SrCa2Pd3O6 (Cmmm)

SrCa2Pd3O6 was modelled from SrCa2Cu3O6 (Cmmm; itself made from CaCuO2 by substitution) by replacing Cu by Pd.

Method
The DFT code relaxed the cell in PBE, with the DFT code's soft PAW datasets, plane waves to 420 eV, Gaussian smearing of 0.1 eV. That geometry also served for r2SCAN. A copy was also relaxed with the machine-learned potential MACE-MPA-0.

Computing times, on virtual CPUs of a shared Intel Xeon (Granite Rapids) server
Method | k-points | One run
PBE | 6×6×9 | 47 s on 1 CPU
r2SCAN | 6×6×9 | 79 s on 1 CPU
MACE-MPA-0 | n/a | under 1 s on 1 CPU
One run is the wall time to compute the 12-atom cell from scratch, at fixed geometry with those k-points, plus any analysis of its bands, orbitals and charges, which differs between methods.

A machine-learned potential finds that this structure, once disturbed, distorts and gains at least 55 meV per atom. The density of states is a broadened average over interpolated bands, and can be 20% or more from the value at the Fermi level itself.

Structure
data_SrCa2Pd3O6
_symmetry_space_group_name_H-M 'Cmmm'
_symmetry_Int_Tables_number 65
_cell_length_a 5.739
_cell_length_b 17.206
_cell_length_c 3.293
_cell_angle_alpha 90
_cell_angle_beta 90
_cell_angle_gamma 90
loop_
_atom_site_label
_atom_site_fract_x
_atom_site_fract_y
_atom_site_fract_z
O1 0.2621 0.0877 0
O2 0.25 0.25 0
Ca1 0 0.3326 0.5
Pd1 0 0.1669 0
Pd2 0 0.5 0
Sr1 0 0 0.5

Stability
At 0 K, MACE-MPA-0 finds it unstable, with imaginary vibration at the zone centre (down to 142i cm⁻¹).

Properties
Property | Method and value
Formation energy (eV/atom) | PBE gives −1.591
Volume per atom (Å³) | PBE gives 13.55, MACE-MPA-0 gives 13.19
Density of states within 0.4 eV of E_F (states/eV per atom) | PBE gives 0.41, r2SCAN gives 0.31

It has no band gap in PBE, and the states at the Fermi level are mainly Pd d and O p.